Crystal record: Hf2Ti2AlN5 (Imm2)

This crystal was derived from Zr2Ti2VN5 (Imm2; itself made from TiN by substitution) by replacing Zr by Hf, then replacing V by Al.

How was it computed?
PBEsol: plane-wave DFT, gave the structure
MACE-MPA-0: machine-learned potential, relaxed for itself

Computing times, on virtual CPUs of a shared Intel Xeon (Granite Rapids) server
Method | k-points | One run
PBEsol | 11×11×11 | 94 s on 6 CPUs
MACE-MPA-0 | n/a | under 1 s on 1 CPU
One run is the wall time to compute the 10-atom cell from scratch, at fixed geometry with those k-points, plus any analysis of its bands, orbitals and charges, which differs between methods.

The density of states is a broadened average over interpolated bands, and can be 20% or more from the value at the Fermi level itself.

Where are the atoms?
The crystal is orthorhombic (Imm2). Its primitive cell in fractional coordinates:
a, b, c = 3.046, 4.345, 8.092 Å; α, β, γ = 105.57°, 100.85°, 90°
N 0.0107 0.5107 0.0214
N 0.5952 0.0952 0.1903
N 0.1918 0.6918 0.3837
N 0.7998 0.2998 0.5996
N 0.4008 0.9008 0.8016
Ti 0.997 0.997 0.994
Ti 0.8056 0.8056 0.6111
Al 0.599 0.599 0.198
Hf 0.1989 0.1989 0.3977
Hf 0.4013 0.4013 0.8025

What does the calculation predict?
Method | Formation energy (eV/atom) | Volume per atom (Å³) | Bulk modulus (GPa) | Density of states at E_F (states/eV per atom)
PBEsol | −1.698 | 10.12 | n/a | 0.30
MACE-MPA-0 | −1.597 | 10.39 | 259 | n/a

It has no band gap in PBEsol, and the states at the Fermi level are mainly Ti d and Hf d.

What is known of its stability?
At 0 K, MACE-MPA-0 finds no imaginary vibration in a supercell of 80 atoms.